Computed properties of Fe2Co9Cu (P4/mmm)

This crystal was modelled from Fe2Ni9Cu (P4/mmm) by replacing Ni by Co.

PBEsol: plane-wave DFT (Quantum ESPRESSO), gave the structure
PET-OMat-S: machine-learned potential, relaxed for itself
r2SCAN: meta-GGA DFT (VASP), relaxed for itself

Computing times, on virtual CPUs of a shared Intel Xeon server
Method | k-points | One run
PBEsol (Quantum ESPRESSO) | 8×8×3 | 4.1 min on 16 CPUs
r2SCAN (VASP) | 8×8×3 | not given
mTASK (VASP) | 8×8×3 | not given
PET-OMat-S | n/a | under 1 s on 1 CPU
One run is the wall time to compute the 12-atom cell from scratch, at fixed geometry with those k-points, plus any analysis of its bands, orbitals and charges, which differs between methods.

The density of states is a broadened average over interpolated bands, and can be 20% or more from the value at the Fermi level itself. The spins were started parallel, and another order may lie lower.

The crystal is tetragonal (P4/mmm). Its primitive cell in POSCAR format:
Fe2Co9Cu
1.0
3.486 0 0
0 3.486 0
0 0 10.468
Fe Co Cu
2 9 1
Direct
0 0 0.334
0 0 0.666
0.5 0.5 0
0 0.5 0.5
0.5 0 0.5
0.5 0.5 0.3335
0.5 0.5 0.6665
0 0.5 0.1665
0 0.5 0.8335
0.5 0 0.1665
0.5 0 0.8335
0 0 0

Formation energy (eV/atom): PBEsol gives 0.060, PET-OMat-S gives 0.051, r2SCAN gives 0.008
Spin moment per atom (μB): PBEsol gives 1.65, r2SCAN gives 1.82
Volume per atom (Å³): PBEsol gives 10.60, PET-OMat-S gives 11.08, r2SCAN gives 11.07
Bulk modulus (GPa): PET-OMat-S gives 184
Density of states within 0.4 eV of E_F (states/eV per atom): PBEsol gives 1.09, r2SCAN gives 0.75

It has no band gap in PBEsol, and the states at the Fermi level are mainly Co d. All-electron LDA in the program FLEUR disagrees on the density of states within 0.4 eV of E_F, giving 1.40 states/eV per atom. LDA in the program VASP disagrees on the density of states within 0.4 eV of E_F, giving 1.40 states/eV per atom.

At 0 K, PET-OMat-S finds no imaginary vibration in a supercell of 48 atoms. In PBEsol it is unstable against its elements.